Computed properties of Ge2Sc2Se5 (R3m)

Ge2Sc2Se5 was derived from Ge2Bi2Te5 (R3m) by replacing Te by Se, then replacing Bi by Sc.

rVV10: plane-wave DFT (our DFT code), gave the structure
r2SCAN+rVV10: meta-GGA DFT (our DFT code), relaxed for itself

Computing times, on virtual CPUs of a shared AMD EPYC server
Method | k-points | One run
rVV10 (our DFT code) | 9×9×9 | 1.9 min on 1 CPU
r2SCAN+rVV10 (our DFT code) | 9×9×9 | 58 s on 2 CPUs
TASK (VASP) | 9×9×9 | not given
HSE06 (our DFT code) | 5×5×5 | 58 s on 6 CPUs
One run is the wall time to compute the 9-atom cell from scratch, at fixed geometry with those k-points, plus any analysis of its bands, orbitals and charges, which differs between methods.

The density of states is a broadened average over interpolated bands, and can be 20% or more from the value at the Fermi level itself. The geometry comes from the rVV10 functional, which tends to make lattice constants too large, by up to about 3%.

The crystal is trigonal, R3m (No. 160, hexagonal axes), with a = 3.878 Å, c = 51.682 Å. Its sites are Ge 3a (0, 0, 0.1873), 3a (0, 0, 0.5956); Se 3a (0, 0, 0.1017), 3a (0, 0, 0.3123), 3a (0, 0, 0.4942), 3a (0, 0, 0.7070), 3a (0, 0, 0.9019); Sc 3a (0, 0, 0.0068), 3a (0, 0, 0.4088).

Property | Method and value
Formation energy (eV/atom) | rVV10 gives −1.015, r2SCAN+rVV10 gives −1.138
Volume per atom (Å³) | rVV10 gives 24.92, r2SCAN+rVV10 gives 23.99
Bulk modulus (GPa) | rVV10 gives 34, r2SCAN+rVV10 gives 32
Density of states at E_F (states/eV per atom) | rVV10 gives 0.21, r2SCAN+rVV10 gives 0.18
Shear modulus (GPa) | rVV10 gives 18, r2SCAN+rVV10 gives 20
Highest phonon at Γ (cm⁻¹) | rVV10 gives 271, r2SCAN+rVV10 gives 294

It has no band gap in rVV10, and the states at the Fermi level are mainly Sc d and Se p.

At 0 K, rVV10 finds no imaginary vibration at the zone centre.